Relaxed structures from a DFT study of C on Ba's site in BaTiO3 (P4mm)

They can include metastable forms and reference structures, such as a clean host or a free molecule. Learned potentials proposed many of the starting structures, and made any amorphous part.

A periodic cell (11 Ba, 1 C, 36 O and 12 Ti atoms, charge +2), relaxed in r2SCAN:
60
Lattice="-3.972 -7.944 -4.1134 3.972 -7.944 4.1134 -7.944 3.972 4.1134" pbc="T T T"
Ti -5.834 -6.052 -2.243
O -5.969 -7.946 -1.978
O -1.967 -7.942 -2.028
O -7.943 -5.968 -1.986
O -3.958 -5.896 -2.02
Ba -3.974 -7.953 -0.105
Ba -3.987 -3.989 -0.054
Ba -0.02 -11.927 0.006
Ba -7.908 -3.995 0.035
Ba -0.021 -3.977 0.009
O -2.033 -13.893 0.078
O -2.017 -9.92 0.128
O -9.88 -6.04 0.099
O -5.958 -5.986 0.132
O -2.015 -5.971 0.086
O -5.976 -1.971 0.118
O -2.025 -1.979 0.051
O -6.038 -9.991 0.312
Ti -1.952 -1.955 1.832
Ti -1.983 -9.976 1.946
Ti -9.993 -5.952 1.911
Ti -2.075 -5.984 1.899
Ti -6.018 -5.936 1.944
Ti -9.928 -2.041 1.906
Ti -5.972 -2.019 1.942
Ti 1.829 -9.863 2.007
Ti 1.788 -6.033 2.026
O -2.023 -11.898 2.096
O -0.033 -9.986 2.087
O -3.982 -9.924 2.14
Ti -5.795 -9.784 2.098
O -9.833 -8.002 2.144
O -1.983 -7.921 2.121
O 1.698 -7.938 2.08
O -3.983 -5.991 2.093
O -7.919 -5.949 2.122
O -0.052 -5.886 2.115
O -5.959 -3.965 2.077
O -2.023 -3.946 2.066
O -7.937 -1.996 2.12
O 0.005 -2.05 2.118
O -3.993 -1.936 2.074
O -6.047 0.026 2.142
O -9.812 0.105 2.128
O -6.043 -7.962 2.155
O -6.043 -11.916 2.416
Ba -4.006 -3.947 3.878
Ba -3.954 -7.892 4.13
Ba -0.026 -7.948 4.104
Ba -7.978 -3.975 4.058
Ba -0.031 -3.966 4.074
Ba -3.956 -0.052 4.12
O -5.894 -9.851 4.212
O -5.889 -5.917 4.287
O -5.905 -2.003 4.304
O -2.069 -5.878 4.404
Ti -1.801 -6.096 6.203
O -3.921 -5.137 6.554
C -3.382 -3.969 6.628
O -3.917 -2.798 6.566

A periodic cell (11 Ba, 1 C, 36 O and 12 Ti atoms), relaxed in r2SCAN:
60
Lattice="-3.972 -7.944 -4.1134 3.972 -7.944 4.1134 -7.944 3.972 4.1134" pbc="T T T"
Ti -5.821 -6.042 -2.216
O -1.982 -11.92 -2.019
O -3.947 -9.959 -1.995
O -5.958 -7.931 -1.988
O -1.941 -7.941 -1.975
O -7.936 -5.964 -2.005
O -3.945 -5.911 -1.973
Ba -3.977 -11.904 0.002
Ba -7.906 -7.955 -0.017
Ba -3.988 -7.958 -0.013
Ba -0.017 -7.929 -0.018
Ba -7.923 -3.97 -0.032
Ba -3.998 -4.008 0.031
Ba -0.02 -3.96 -0.004
O -1.984 -13.84 0.1
O -5.927 -9.907 0.145
O -1.981 -9.92 0.122
O -9.861 -5.968 0.103
O -5.95 -5.959 0.129
O -1.964 -5.954 0.138
O -2.072 -2.084 0.131
O -5.933 -1.96 0.141
Ti -10.01 -5.863 1.9
Ti -9.94 -2.074 1.888
Ti -1.959 -1.975 1.928
Ti 1.838 -10.088 1.979
Ti -6.034 -10.009 2.008
Ti -2.058 -9.965 1.962
Ti -6.012 -6.008 1.973
Ti -2.022 -5.985 1.966
Ti -5.96 -2.004 1.98
O -5.86 -11.881 2.077
O -1.948 -11.884 2.128
O -3.921 -9.89 2.135
O 0.036 -9.871 2.113
O -7.902 -9.843 2.056
O -1.953 -7.918 2.137
O 0.091 -6.025 2.147
O -7.92 -5.945 2.125
O -3.927 -5.936 2.123
O -1.938 -3.968 2.15
O -5.948 -3.924 2.129
O -7.959 -1.985 2.107
O -3.973 -1.954 2.14
O -9.883 0.005 2.095
O -5.926 -7.885 2.154
O -6.027 0.066 2.167
Ba -3.941 -3.954 4.044
Ba -7.97 -7.978 4.069
Ba -3.933 -7.946 4.084
Ba 0.038 -7.939 4.132
O -5.914 -9.896 4.207
O -2.026 -5.955 4.309
O -5.934 -5.935 4.276
O -5.954 -2.033 4.29
Ti -5.95 -1.862 6.14
Ti -1.834 -5.935 6.155
O -4.068 -5.604 6.488
O -5.594 -4.069 6.478
C -4.44 -4.449 7.115

A periodic cell (11 Ba, 1 C, 36 O and 12 Ti atoms, charge +1, atomic moments summing to 0.7 μB), relaxed in r2SCAN:
60
Lattice="-3.972 -7.944 -4.1134 3.972 -7.944 4.1134 -7.944 3.972 4.1134" pbc="T T T"
Ti -5.813 -6.038 -2.23
O -1.977 -11.893 -2.017
O -3.949 -9.941 -2.027
O -5.952 -7.928 -2.022
O -1.941 -7.941 -1.973
O -7.909 -5.961 -2.018
O -3.94 -5.919 -1.978
O -1.956 -3.991 -1.996
Ba -3.991 -7.967 -0.021
Ba -7.92 -3.972 -0.018
Ba -4.022 -4.024 0.044
Ba 0.004 -4.003 0.02
O -1.97 -13.842 0.086
O -5.933 -9.907 0.15
O -1.993 -9.922 0.124
O -9.856 -5.954 0.095
O -5.952 -5.972 0.134
O -1.966 -5.963 0.144
O -2.049 -2.059 0.067
O -5.945 -1.962 0.142
Ti -10.005 -5.858 1.893
Ti -9.952 -2.092 1.886
Ti -1.961 -1.974 1.901
Ti -6.028 -10.004 2.011
Ti -2.08 -9.977 1.958
Ti -6.007 -6.01 1.96
Ti -2.022 -6.005 1.965
Ti -5.98 -2.016 1.975
O -5.896 -11.886 2.095
O -1.958 -11.891 2.118
Ti 1.777 -10.146 2.053
O -7.909 -9.872 2.084
O -3.94 -9.903 2.136
O 0.004 -9.888 2.126
O -1.96 -7.917 2.139
O -7.914 -5.941 2.138
O -3.931 -5.937 2.125
O -5.941 -3.928 2.129
O -1.939 -3.942 2.116
O -7.946 -1.981 2.113
O -3.953 -1.944 2.108
O -5.93 -7.887 2.167
O 0.095 -6.027 2.153
O -6.024 0.077 2.162
Ba -3.924 -3.924 3.986
Ba -7.955 -7.959 4.06
Ba -3.953 -7.944 4.086
Ba -0.011 -7.937 4.137
Ba -7.951 -3.97 4.091
Ba -0.018 -3.946 4.091
Ba -3.935 -0.02 4.097
O -5.922 -9.911 4.211
O -2.033 -5.94 4.317
O -5.94 -2.041 4.303
O -5.887 -5.889 4.386
Ti -5.948 -1.809 6.144
Ti -1.789 -5.948 6.154
O -4.016 -5.586 6.571
O -5.57 -4.024 6.562
C -4.446 -4.461 6.957

A periodic cell (11 Ba, 1 C, 36 O and 12 Ti atoms, charge +2), relaxed in r2SCAN:
60
Lattice="-3.972 -7.944 -4.1134 3.972 -7.944 4.1134 -7.944 3.972 4.1134" pbc="T T T"
Ti -6.017 -6.028 -2.192
Ti -2.138 -6.046 -2.172
O -2.058 -11.716 -2.084
O -3.976 -9.622 -2.04
O -7.995 -5.887 -1.973
O -3.979 -5.907 -2.012
O -1.979 -3.896 -2.008
O -6.066 -7.863 -1.945
O -1.924 -7.85 -1.946
Ti -1.841 -9.903 -1.809
Ba -3.985 -11.887 0.003
Ba -0.028 -11.949 0.025
O -1.96 -9.878 0.034
Ba -8.001 -7.886 0.025
Ba -8.028 -3.965 -0.041
Ba -3.973 -3.956 -0.034
O -2.069 -13.825 0.085
Ba -4.013 -7.884 0.06
O -5.95 -5.895 0.101
O -2.003 -5.923 0.073
O -1.157 -1.578 0.212
C 0.001 -1.526 0.765
Ti -1.955 -5.989 1.94
Ti -5.899 -5.896 1.935
Ti -6.051 -1.934 1.925
O -7.979 -5.891 1.998
O -1.927 -3.805 2.003
O -7.907 -1.964 2.031
O -3.956 -1.94 1.985
O -1.963 -11.828 2.091
Ti -2.044 -9.969 2.115
O -3.911 -9.896 2.064
O -7.955 -9.826 2.062
O -5.967 -7.922 2.075
O -1.965 -7.864 2.076
O -3.967 -5.896 2.087
O 0.008 -5.909 2.065
O -5.955 -3.925 2.076
O -5.951 0.045 2.105
Ti -6.113 -9.939 2.189
O 0.091 -9.867 2.175
Ti -2.152 -1.951 2.292
Ba -4.004 -7.927 4.043
Ba -7.962 -0.167 4.006
O -5.964 -9.895 4.122
O -2.007 -9.893 4.134
Ba 0.026 -7.912 4.081
O -6.034 -5.937 4.133
O -1.946 -5.905 4.116
Ba -7.925 -3.926 4.11
Ba -4.022 -3.936 4.085
O -2.034 -1.942 4.11
O -5.936 -1.952 4.211
O -6.781 2.388 4.328
Ti -5.939 -5.974 5.945
Ti -2.087 -5.878 5.929
O -3.961 -5.973 5.957
O -5.972 -3.915 6.138
O -1.981 -3.917 6.102
Ti -5.962 -2.088 6.11

A periodic cell (25 Ba, 1 C, 78 O and 26 Ti atoms, charge +2), relaxed in r2SCAN:
130
Lattice="11.9159 3.972 0 0 11.9159 -4.1134 3.972 0 12.3402" pbc="T T T"
Ti 1.924 10.01 -2.213
Ti 9.972 13.952 -2.221
Ti 5.942 9.91 -2.144
Ti 9.928 9.918 -2.14
O 1.996 7.926 -2.006
O 5.935 7.925 -1.99
O 3.988 9.933 -2.01
O 7.977 9.875 -1.997
O 11.933 9.935 -1.993
O 2.012 11.917 -2.012
O 5.983 11.902 -1.999
O 9.939 11.899 -2.021
O 7.955 13.908 -2.012
O 11.925 13.868 -2.003
Ba 3.97 11.912 -0.054
Ba 4.008 4.007 0.049
Ba 7.921 3.975 0.045
Ba 11.899 7.939 0.032
Ba 3.961 7.953 -0.022
Ba 7.949 7.951 0
Ba 7.977 11.914 -0.05
Ba 11.898 11.917 -0.021
O 2.038 2.046 0.088
O 5.963 1.98 0.118
O 1.988 5.96 0.111
O 5.958 5.971 0.13
O 9.901 5.969 0.085
O 1.97 9.934 0.095
O 5.974 9.927 0.107
O 9.933 9.933 0.125
O 9.936 13.907 0.135
Ti 1.953 1.95 1.903
Ti 1.995 5.939 1.95
Ti 10.001 5.89 1.893
Ti 1.97 9.912 1.909
Ti 5.966 9.915 1.925
Ti 5.973 1.98 1.964
Ti 5.989 5.964 1.975
Ti 9.941 9.907 1.964
Ti 9.932 13.888 1.952
O 3.978 1.973 2.104
O 1.994 3.99 2.106
O 5.952 3.976 2.12
O 9.911 3.974 2.134
O 3.97 5.982 2.119
O 7.941 5.959 2.109
O 11.924 5.995 2.113
O 1.981 7.969 2.107
O 5.969 7.967 2.136
O 9.934 7.958 2.104
O 3.977 9.932 2.079
O 7.932 9.943 2.138
O 11.919 9.939 2.11
O 5.96 11.928 2.1
O 9.926 11.934 2.127
O 11.922 13.916 2.127
Ba 3.915 11.917 3.879
Ba 3.967 3.964 4.063
Ba 7.963 3.969 4.078
Ba 11.91 3.974 4.057
Ba 3.969 7.942 4.062
Ba 7.988 7.916 4.057
Ba 11.929 7.95 4.079
Ba 7.954 11.903 4.067
Ba 11.943 11.92 4.075
O 1.976 1.991 4.213
O 5.975 1.984 4.214
O 9.944 5.963 4.247
O 9.948 9.939 4.248
O 5.962 5.961 4.25
O 13.918 9.953 4.252
O 9.921 13.901 4.263
O 13.98 13.923 4.335
O 5.88 9.994 4.381
Ti 5.966 1.956 6.028
Ti 13.89 5.967 6.027
Ti 5.97 5.882 6.081
Ti 9.941 5.955 6.067
Ti 10.038 9.928 6.084
Ti 13.966 9.942 6.085
Ti 9.951 13.888 6.09
O 3.98 2.006 6.195
O 7.925 1.991 6.25
O 5.969 3.974 6.24
O 9.914 3.991 6.229
O 13.89 3.986 6.194
O 3.985 5.941 6.244
O 7.932 5.994 6.233
O 11.927 5.969 6.239
O 9.949 7.967 6.239
O 13.902 7.958 6.223
Ti 6.145 9.773 6.179
O 7.946 9.933 6.237
O 11.936 9.98 6.234
O 9.902 11.919 6.247
O 11.896 13.828 6.229
Ti 13.75 13.978 6.162
O 5.874 7.965 6.256
O 14.031 11.981 6.262
O 5.898 11.904 6.502
O 4.046 10.741 6.552
C 4.592 11.905 6.614
Ba 3.957 3.965 8.199
Ba 7.952 3.981 8.18
Ba 11.898 3.979 8.162
Ba 7.983 7.913 8.249
Ba 11.938 7.929 8.217
Ba 3.951 7.955 8.255
O 6.009 9.867 8.317
Ba 7.996 11.908 8.29
Ba 11.931 11.892 8.252
O 13.87 13.889 8.309
O 5.958 5.947 8.361
O 9.922 5.943 8.371
O 13.974 5.934 8.445
O 9.948 9.917 8.351
O 13.917 9.905 8.354
O 5.876 1.916 8.506
Ti 9.859 5.948 10.209
Ti 5.916 6.046 10.203
Ti 6.122 2.136 10.307
O 13.624 3.962 10.329
O 7.939 5.909 10.349
Ti 13.723 5.882 10.279
O 11.893 6.008 10.348
O 7.94 1.977 10.359
O 5.87 3.934 10.373
O 9.946 3.95 10.362
O 14.024 7.873 10.376
O 4.051 1.155 10.672

A periodic cell (25 Ba, 1 C, 78 O and 26 Ti atoms), relaxed in r2SCAN:
130
Lattice="11.9159 3.972 0 0 11.9159 -4.1134 3.972 0 12.3402" pbc="T T T"
Ti 5.925 9.92 -2.155
Ti 1.918 9.965 -2.23
Ti 9.917 10.016 -2.158
Ti 9.961 13.97 -2.215
O 6.005 7.928 -1.998
O 1.996 7.955 -2.017
O 4.014 9.924 -2.011
O 7.979 9.927 -2.008
O 11.927 9.927 -2.012
O 2.031 11.912 -1.987
O 5.979 11.911 -2.009
O 9.944 11.897 -1.995
O 7.951 13.905 -1.993
O 11.919 13.868 -2.002
Ba 3.979 3.974 -0.026
Ba 7.97 3.97 -0.005
Ba 3.966 7.945 -0.043
Ba 11.947 7.927 -0.036
Ba 7.937 7.955 -0.018
Ba 3.979 11.909 -0.04
Ba 7.952 11.93 -0.029
Ba 11.928 11.913 -0.03
O 2.029 2.013 0.069
O 5.98 1.986 0.105
O 1.995 5.969 0.11
O 5.97 5.956 0.109
O 9.918 6.013 0.082
O 1.987 9.935 0.129
O 5.966 9.933 0.115
O 9.937 9.922 0.099
O 9.946 13.919 0.123
Ti 1.948 1.911 1.866
Ti 5.962 1.981 1.949
Ti 2.007 5.916 1.949
Ti 10.008 5.907 1.878
Ti 9.943 9.892 1.938
Ti 5.999 5.953 1.95
Ti 1.984 9.894 1.952
Ti 5.959 9.925 1.951
Ti 9.937 13.884 1.953
O 3.984 1.98 2.087
O 1.985 3.98 2.087
O 5.966 3.978 2.105
O 9.902 3.977 2.111
O 3.966 5.968 2.112
O 7.938 5.96 2.093
O 11.923 5.991 2.122
O 1.986 7.961 2.12
O 5.962 7.955 2.109
O 9.938 7.957 2.099
O 3.981 9.935 2.108
O 7.945 9.934 2.115
O 11.916 9.935 2.104
O 5.963 11.925 2.108
O 9.936 11.933 2.097
O 11.925 13.916 2.121
Ba 3.995 11.927 4.034
Ba 11.892 11.885 4.041
Ba 3.976 3.948 4.056
Ba 7.949 3.978 4.087
Ba 11.923 3.965 4.057
Ba 3.993 7.92 4.056
Ba 7.962 7.938 4.073
Ba 11.925 7.923 4.074
Ba 7.949 11.921 4.06
O 1.988 1.98 4.25
O 5.957 1.99 4.23
O 5.96 5.972 4.232
O 9.941 5.958 4.246
O 9.942 9.928 4.237
O 13.904 9.913 4.239
O 9.933 13.9 4.231
O 5.903 9.933 4.282
O 13.925 13.912 4.259
Ti 5.966 1.985 6.074
Ti 9.945 5.946 6.074
Ti 13.903 5.898 6.068
Ti 5.967 5.961 6.075
Ti 13.947 9.837 6.078
Ti 10.007 9.919 6.077
Ti 6.091 9.965 6.125
Ti 13.75 13.735 6.071
Ti 9.841 13.9 6.075
O 3.976 1.996 6.223
O 7.947 2.002 6.211
O 5.958 3.994 6.212
O 9.933 3.994 6.235
O 13.908 3.982 6.232
O 3.967 5.958 6.218
O 7.932 5.996 6.223
O 11.927 5.966 6.236
O 5.874 7.996 6.233
O 9.943 7.96 6.23
O 13.905 7.951 6.243
O 7.941 9.921 6.213
O 11.926 9.943 6.226
O 6.055 11.938 6.152
O 9.947 11.914 6.226
O 13.956 11.921 6.21
O 11.946 13.945 6.211
O 3.882 10.282 6.46
C 15.414 15.399 7.104
Ba 3.991 3.969 8.199
Ba 7.928 3.967 8.202
Ba 11.894 3.976 8.186
Ba 7.955 7.925 8.217
Ba 11.922 7.933 8.218
Ba 3.986 7.969 8.224
Ba 7.927 11.921 8.204
Ba 11.886 11.891 8.238
O 5.975 1.998 8.335
O 5.96 5.966 8.328
O 6.025 9.903 8.308
O 9.935 9.916 8.337
O 13.914 9.937 8.332
O 13.821 13.809 8.334
O 13.915 5.888 8.4
O 9.953 5.954 8.357
Ti 5.874 1.923 10.208
Ti 5.944 5.946 10.179
Ti 9.918 5.936 10.198
Ti 13.922 6.077 10.243
O 7.989 2.002 10.334
O 4.011 2.059 10.271
O 5.99 4.009 10.332
O 9.949 3.969 10.343
O 7.98 5.968 10.329
O 13.91 7.917 10.328
O 11.99 5.87 10.356
O 14.266 3.862 10.578

A periodic cell (25 Ba, 1 C, 78 O and 26 Ti atoms, charge +1, atomic moments summing to 0.7 μB), relaxed in r2SCAN:
130
Lattice="11.9159 3.972 0 0 11.9159 -4.1134 3.972 0 12.3402" pbc="T T T"
Ti 1.911 9.94 -2.23
Ti 5.904 9.901 -2.152
Ti 9.899 10.019 -2.158
Ti 9.946 13.975 -2.219
O 6.001 7.922 -1.995
O 1.986 7.956 -2.021
O 3.999 9.916 -2.009
O 7.971 9.92 -2.008
O 11.925 9.925 -2.011
O 2.02 11.904 -1.992
O 5.967 11.905 -2.006
O 9.937 11.897 -2.014
O 7.962 13.897 -2.011
O 11.906 13.868 -2.025
Ba 3.962 3.961 -0.019
Ba 7.915 3.979 0.026
Ba 3.956 7.926 -0.042
Ba 11.945 7.924 -0.023
Ba 7.925 7.952 -0.01
Ba 3.972 11.899 -0.047
Ba 7.947 11.919 -0.036
Ba 11.921 11.899 -0.033
O 2.014 1.994 0.078
O 5.96 1.977 0.113
O 1.991 5.964 0.12
O 5.957 5.951 0.118
O 9.918 6.007 0.083
O 1.974 9.923 0.112
O 5.957 9.921 0.112
O 9.931 9.917 0.101
O 9.948 13.908 0.114
Ti 1.934 1.889 1.876
Ti 9.992 5.917 1.881
Ti 1.98 9.882 1.925
Ti 5.956 9.907 1.945
Ti 9.939 9.886 1.94
Ti 9.932 13.875 1.946
Ti 5.936 1.966 1.957
Ti 2.001 5.897 1.96
Ti 5.982 5.945 1.961
O 3.979 1.969 2.089
O 1.982 3.979 2.087
O 5.961 3.969 2.107
O 9.905 3.962 2.088
O 3.961 5.961 2.118
O 7.94 5.951 2.092
O 11.917 5.975 2.115
O 5.957 7.945 2.112
O 9.934 7.941 2.095
O 1.98 7.972 2.136
O 3.971 9.932 2.106
O 7.935 9.925 2.117
O 11.905 9.929 2.103
O 5.961 11.917 2.101
O 9.927 11.925 2.095
O 11.924 13.909 2.13
Ba 11.914 3.951 4.045
Ba 4.004 11.932 3.985
Ba 11.886 11.872 4.037
Ba 3.972 3.928 4.056
Ba 7.95 3.962 4.08
Ba 3.983 7.913 4.06
Ba 7.97 7.918 4.063
Ba 11.923 7.905 4.065
Ba 7.944 11.908 4.061
O 1.979 1.962 4.24
O 5.959 1.978 4.223
O 9.938 5.937 4.239
O 5.956 5.964 4.235
O 9.945 9.916 4.229
O 13.896 9.9 4.245
O 9.92 13.888 4.233
O 5.897 9.927 4.293
O 13.962 13.955 4.378
Ti 5.964 1.97 6.065
Ti 5.978 5.932 6.077
Ti 9.947 5.93 6.066
Ti 13.895 5.883 6.057
Ti 13.953 9.81 6.083
Ti 6.141 9.926 6.129
Ti 10.027 9.901 6.067
Ti 9.814 13.877 6.075
O 3.973 1.986 6.218
O 7.941 1.993 6.209
O 5.952 3.988 6.211
O 9.926 3.985 6.233
O 13.9 3.976 6.228
O 3.953 5.949 6.224
O 7.922 5.987 6.224
O 11.921 5.952 6.232
O 9.939 7.947 6.226
O 13.898 7.935 6.243
O 5.866 7.999 6.242
O 7.955 9.91 6.21
O 11.914 9.927 6.229
O 6.014 11.923 6.185
O 9.93 11.905 6.23
O 13.923 11.892 6.234
Ti 13.679 13.673 6.157
O 11.904 13.922 6.235
O 3.919 10.29 6.553
C 15.398 15.379 6.952
Ba 3.986 3.956 8.204
Ba 7.92 3.953 8.205
Ba 11.89 3.962 8.186
Ba 7.955 7.908 8.231
Ba 11.907 7.923 8.213
Ba 7.92 11.911 8.219
O 5.963 1.984 8.348
O 5.956 5.955 8.335
Ba 3.993 7.92 8.251
O 6.017 9.902 8.305
O 9.923 9.908 8.342
O 13.901 9.93 8.334
Ba 11.849 11.87 8.265
O 13.832 13.827 8.293
O 9.948 5.942 8.359
O 13.913 5.877 8.416
Ti 5.867 1.906 10.219
Ti 5.932 5.921 10.188
Ti 9.9 5.922 10.199
O 3.997 2.021 10.305
O 7.963 1.984 10.343
O 5.975 3.998 10.342
O 9.938 3.961 10.349
O 7.976 5.956 10.332
Ti 13.903 6.121 10.25
O 13.903 7.934 10.328
O 11.996 5.859 10.366
O 14.279 3.905 10.677

A periodic cell (25 Ba, 1 C, 78 O and 26 Ti atoms, charge +2), relaxed in r2SCAN:
130
Lattice="11.9159 3.972 0 0 11.9159 -4.1134 3.972 0 12.3402" pbc="T T T"
O 5.931 13.881 -4.037
C 11.89 14.317 -3.34
O 1.891 8.099 -2.065
Ti 9.967 9.827 -2.112
O 3.92 9.95 -2.063
Ti 6.034 9.888 -2.13
O 9.975 12.055 -2.068
O 7.946 13.911 -2.079
O 5.94 7.971 -1.979
O 11.886 9.944 -1.981
O 7.923 9.968 -1.974
O 5.938 11.943 -1.986
O 11.885 14.177 -2.029
O 2.043 11.955 -1.914
Ti 2.117 9.924 -1.798
Ti 9.751 13.888 -1.789
Ba 3.951 3.948 -0.009
Ba 7.979 3.944 -0.021
Ba 3.992 7.88 0.033
Ba 7.938 7.908 -0.007
Ba 11.9 7.861 -0.011
O 1.961 9.932 0.047
Ba 11.887 11.865 0.049
O 9.901 13.901 0.035
O 2 1.968 0.091
O 5.955 5.925 0.114
O 9.885 5.938 0.09
O 1.947 5.973 0.106
O 5.91 9.93 0.103
O 9.912 9.949 0.106
Ba 3.984 11.947 0.051
Ba 7.901 11.875 0.051
Ti 1.877 1.867 1.918
Ti 9.959 5.836 1.909
Ti 5.845 1.936 1.961
Ti 1.984 5.855 1.967
Ti 5.998 5.887 1.961
Ti 9.929 9.843 1.963
Ti 5.96 9.867 1.958
O 3.977 2.002 2.1
O 1.944 3.983 2.096
O 5.953 3.969 2.114
O 3.922 5.942 2.097
O 7.902 5.973 2.111
O 11.889 5.962 2.134
O 1.953 7.989 2.095
O 5.918 7.95 2.096
O 9.909 7.966 2.098
Ti 1.965 9.857 2.086
O 3.92 9.939 2.102
O 7.911 9.931 2.092
O 11.873 9.946 2.122
O 5.951 11.934 2.113
O 9.912 11.96 2.12
O 11.901 13.92 2.076
O 9.823 4.009 2.195
Ti 9.899 13.855 2.202
Ba 3.936 3.947 4.098
Ba 3.956 7.856 4.068
Ba 7.936 7.907 4.095
Ba 11.875 7.919 4.109
Ba 3.957 11.922 4.061
Ba 7.913 11.887 4.111
Ba 11.877 11.857 4.138
O 13.835 13.877 4.126
O 5.969 1.99 4.235
Ba 7.893 3.995 4.167
Ba 11.875 4.022 4.197
O 5.974 9.896 4.158
O 13.871 9.928 4.236
O 9.95 13.89 4.175
O 1.961 1.997 4.255
O 5.946 5.96 4.253
O 9.911 5.969 4.281
O 9.878 9.919 4.275
O 3.956 9.888 5.971
Ti 5.838 9.897 5.964
Ti 13.924 13.868 5.969
Ti 5.928 1.946 6.096
Ti 5.925 5.894 6.101
Ti 9.877 5.93 6.113
Ti 13.852 5.915 6.094
Ti 9.851 9.871 6.121
Ti 13.839 9.858 6.088
O 3.985 2.004 6.223
O 7.957 1.999 6.241
O 5.962 3.988 6.243
O 9.913 3.989 6.247
O 13.884 3.999 6.224
O 3.975 5.941 6.221
O 13.891 7.966 6.239
O 11.916 9.935 6.24
O 5.974 11.894 6.167
O 9.935 11.944 6.239
Ti 9.86 13.847 6.177
O 7.928 5.973 6.256
O 11.909 5.974 6.257
O 5.939 8.006 6.295
O 9.909 7.962 6.274
O 7.906 9.937 6.315
O 13.914 11.969 6.272
O 12.006 13.906 6.307
Ba 3.96 3.912 8.213
Ba 11.884 3.978 8.231
Ba 3.954 7.712 8.171
Ba 7.932 7.902 8.246
Ba 11.918 7.908 8.233
Ba 7.868 11.883 8.219
Ba 11.906 11.875 8.22
Ba 7.909 3.942 8.255
O 5.95 1.975 8.381
O 5.949 5.936 8.373
O 9.894 5.96 8.38
O 13.895 5.954 8.373
O 9.934 9.944 8.367
O 13.875 9.91 8.367
O 14.71 14.257 8.44
O 5.111 10.288 8.457
Ti 5.97 5.846 10.236
Ti 13.93 5.819 10.236
Ti 9.952 5.907 10.223
Ti 5.845 1.84 10.254
O 3.964 2.005 10.31
O 7.988 1.972 10.342
O 9.922 3.967 10.347
O 13.88 3.961 10.262
O 5.944 3.998 10.366
O 7.898 5.987 10.375
O 11.888 5.95 10.353
O 13.887 7.978 10.364

A periodic cell (26 Ba, 78 O and 26 Ti atoms), relaxed in r2SCAN:
130
Lattice="11.9159 3.972 0 0 11.9159 -4.1134 3.972 0 12.3402" pbc="T T T"
Ti 1.998 9.884 -2.155
Ti 5.974 9.892 -2.156
Ti 9.947 9.89 -2.154
Ti 9.933 13.856 -2.155
O 1.986 7.964 -2.004
O 5.957 7.965 -2.003
O 3.965 9.943 -2.004
O 7.934 9.942 -2.005
O 11.906 9.94 -2.005
O 1.983 11.945 -2.005
O 5.954 11.938 -2.003
O 9.927 11.938 -2.004
O 7.946 13.915 -2.005
O 11.913 13.914 -2.006
Ba 3.976 3.958 -0.025
Ba 7.947 3.957 -0.023
Ba 3.979 7.931 -0.025
Ba 7.947 7.931 -0.024
Ba 11.919 7.932 -0.024
Ba 3.97 11.901 -0.026
Ba 7.944 11.905 -0.026
Ba 11.919 11.901 -0.026
O 1.987 1.99 0.112
O 5.961 1.988 0.117
O 1.986 5.962 0.112
O 5.958 5.96 0.116
O 9.932 5.962 0.115
O 1.985 9.93 0.114
O 5.957 9.933 0.113
O 9.927 9.933 0.113
O 9.933 13.903 0.115
Ti 1.986 1.944 1.957
Ti 5.956 1.945 1.959
Ti 2.002 5.915 1.957
Ti 5.972 5.918 1.961
Ti 9.939 5.917 1.959
Ti 1.987 9.883 1.957
Ti 5.964 9.893 1.957
Ti 9.941 9.889 1.959
Ti 9.924 13.856 1.957
O 3.973 2 2.106
O 1.982 3.998 2.109
O 5.955 3.996 2.111
O 9.93 4 2.108
O 3.962 5.97 2.108
O 7.937 5.97 2.108
O 11.915 5.973 2.106
O 1.983 7.966 2.11
O 5.954 7.966 2.111
O 9.926 7.968 2.111
O 3.968 9.943 2.11
O 7.935 9.943 2.108
O 11.905 9.942 2.106
O 5.957 11.939 2.111
O 9.928 11.938 2.111
O 11.919 13.914 2.109
Ba 3.968 3.956 4.086
Ba 7.943 3.952 4.088
Ba 11.914 3.953 4.086
Ba 3.97 7.93 4.086
Ba 7.939 7.931 4.087
Ba 11.911 7.931 4.087
Ba 3.966 11.9 4.085
Ba 7.936 11.902 4.085
Ba 11.912 11.9 4.086
O 1.985 1.99 4.223
O 5.957 1.989 4.227
O 5.96 5.961 4.227
O 9.932 5.961 4.225
O 5.957 9.935 4.23
O 9.929 9.935 4.225
O 13.903 9.935 4.226
O 9.934 13.905 4.228
O 13.905 13.904 4.233
Ti 5.943 1.947 6.07
Ti 5.938 5.918 6.071
Ti 9.912 5.914 6.07
Ti 13.885 5.916 6.067
Ti 5.935 9.89 6.07
Ti 9.908 9.888 6.069
Ti 13.882 9.889 6.069
Ti 9.91 13.859 6.068
Ti 13.88 13.858 6.073
O 3.982 2.002 6.223
O 7.95 1.999 6.224
O 5.965 3.998 6.223
O 9.937 4 6.222
O 13.905 4 6.221
O 3.989 5.973 6.222
O 7.96 5.973 6.221
O 11.93 5.975 6.22
O 5.969 7.97 6.223
O 9.94 7.972 6.223
O 13.911 7.972 6.222
O 3.992 9.946 6.224
O 7.962 9.947 6.221
O 11.934 9.946 6.219
O 5.966 11.945 6.225
O 9.94 11.943 6.222
O 13.914 11.942 6.224
O 11.934 13.916 6.222
Ba 3.971 3.961 8.197
Ba 7.944 3.957 8.196
Ba 11.915 3.956 8.195
Ba 3.975 7.927 8.201
Ba 7.948 7.931 8.198
Ba 11.918 7.933 8.197
Ba 3.972 11.898 8.203
Ba 7.943 11.9 8.2
Ba 11.915 11.899 8.201
O 5.958 1.989 8.345
O 5.962 5.96 8.343
O 9.934 5.96 8.345
O 13.904 5.962 8.345
O 5.96 9.932 8.341
O 9.931 9.933 8.34
O 13.904 9.932 8.342
O 13.905 13.903 8.341
Ti 5.939 1.945 10.187
Ti 5.977 5.915 10.185
Ti 9.941 5.916 10.188
Ti 13.897 5.92 10.186
O 3.981 2.002 10.336
O 7.96 2.001 10.334
O 5.96 3.995 10.339
O 9.937 3.997 10.338
O 13.91 4.002 10.338
O 7.939 5.969 10.335
O 11.918 5.972 10.335
O 13.902 7.966 10.339
